La2Sc2Bi2P (I4/mmm)

The starting structure is a calculated one from the Alexandria database (agm004543399).

How was it computed?
Our DFT code relaxed the cell in r2SCAN, with our DFT code's soft PAW datasets, plane waves to 500 eV, Gaussian smearing of 0.1 eV. That geometry also served for the hybrid HSE06 (our DFT code). A copy was also relaxed with PBEsol (our DFT code) and the machine-learned potential PET-MAD-S 1.6.

Computing times, on virtual CPUs of a shared AMD EPYC server
Method | k-points | One run
r2SCAN (our DFT code) | 8×8×8 | 67 s on 1 CPU
r2SCAN (VASP) | 8×8×8 | not given
PBEsol (our DFT code) | 8×8×8 | 46 s on 1 CPU
r2SCAN (our DFT code, second run) | 8×8×8 | 46 s on 1 CPU
HSE06 (our DFT code) | 8×8×8 | 43 s on 12 CPUs
PET-MAD-S 1.6 | n/a | under 1 s on 1 CPU
One run is the wall time to compute the 7-atom cell from scratch, at fixed geometry with those k-points, plus any analysis of its bands, orbitals and charges, which differs between methods.

The formation energy's elemental references include orthorhombic P. HSE06 tends to make a metal's bands too wide and its moments too large, so a GGA is often nearer to measurement. The density of states is a broadened average over interpolated bands, and can be 20% or more from the value at the Fermi level itself.

Where are the atoms?
Tetragonal, I4/mmm (No. 139), with a = 4.894 Å, c = 16.860 Å
P 2a (0, 0, 0)
Sc 4c (0, 1/2, 0)
La 4e (0, 0, 0.1689)
Bi 4e (0, 0, 0.3703)

What does the calculation predict?
Property | Method and value
Formation energy (eV/atom) | r2SCAN gives −1.169, PBEsol gives −1.044, PET-MAD-S 1.6 gives −1.191
Volume per atom (Å³) | r2SCAN gives 28.85, PBEsol gives 27.79, PET-MAD-S 1.6 gives 28.78
Bulk modulus (GPa) | PBEsol gives 64, PET-MAD-S 1.6 gives 59
Density of states at E_F (states/eV per atom) | r2SCAN gives 0.87, HSE06 gives 0.65, PBEsol gives 0.90
Shear modulus (GPa) | PBEsol gives 34, PET-MAD-S 1.6 gives 27
Debye temperature from elasticity (K) | PBEsol gives 240, PET-MAD-S 1.6 gives 219

It has no band gap in r2SCAN, and the states at the Fermi level are mainly Sc d and La d. It has none in HSE06 either.

What is known of its stability?
At 0 K, PBEsol finds no imaginary vibration at the zone centre, though PET-MAD-S 1.6 finds a vibration that is very soft or unstable.